Relaxed structures: AgAlSeTe

Films of AgAlSeTe with (010) faces were cut to different thicknesses. Each has the bulk's composition, and bare surfaces. Indices refer to the conventional cell of the ordered crystal (Cc). The in-plane lattice was held at the bulk's, and all atoms relaxed.

The (010) surface of AgAlSeTe (Cc), 4.4 Å film, relaxed in PBE (GPAW):
8
Lattice="7.4072 -0.0062 0 -1.9964 6.926 0 0 0 15.4054" pbc="T T F"
Te 4.309 3.719 5.829
Se 1.931 0.156 6.899
Al 2.583 2.433 7.289
Ag 4.349 5.799 7.519
Ag 5.348 2.336 7.887
Al 1.585 5.896 8.116
Se 0.933 3.619 8.506
Te 5.307 0.256 9.577

The (010) surface of AgAlSeTe (Cc), 8.8 Å film, relaxed in PBE (GPAW):
16
Lattice="7.4072 -0.0062 0 -1.9964 6.926 0 0 0 19.8055" pbc="T T F"
Te 4.396 3.382 6.007
Se 2.029 0.16 6.732
Ag 5.134 5.748 7.125
Al 2.448 2.462 7.363
Ag 5.168 2.837 8.598
Se 0.752 3.582 8.678
Al 0.971 6.031 8.688
Te 5.447 0.011 8.943
Te 1.744 0.014 10.862
Se 4.455 3.579 11.128
Al 4.675 6.028 11.118
Ag 1.464 2.84 11.207
Al 6.151 2.459 12.442
Ag 1.43 5.751 12.681
Se 5.733 0.157 13.073
Te 0.693 3.386 13.798

The (010) surface of AgAlSeTe (Cc), 13.2 Å film, relaxed in PBE (GPAW):
24
Lattice="7.4072 -0.0062 0 -1.9964 6.926 0 0 0 24.2056" pbc="T T F"
Te 4.388 3.38 5.989
Se 2.021 0.12 6.846
Ag 5.103 5.702 7.212
Al 2.476 2.433 7.387
Ag 5.243 2.823 8.54
Se 0.731 3.555 8.6
Al 0.98 5.982 8.783
Te 5.438 0.022 9.019
Ag 2.061 2.676 10.752
Te -0.193 6.838 11.012
Se 4.602 3.636 11.065
Al 4.672 6.079 11.185
Al 5.671 2.616 13.021
Se 5.601 0.173 13.141
Te 0.805 3.375 13.193
Ag 1.063 6.139 13.453
Te 4.439 3.485 15.186
Al 1.978 2.519 15.423
Se 1.729 0.092 15.605
Ag 4.244 6.286 15.666
Al 1.478 5.896 16.819
Ag 6.101 2.239 16.994
Se 1.022 3.583 17.36
Te 3.389 6.843 18.216
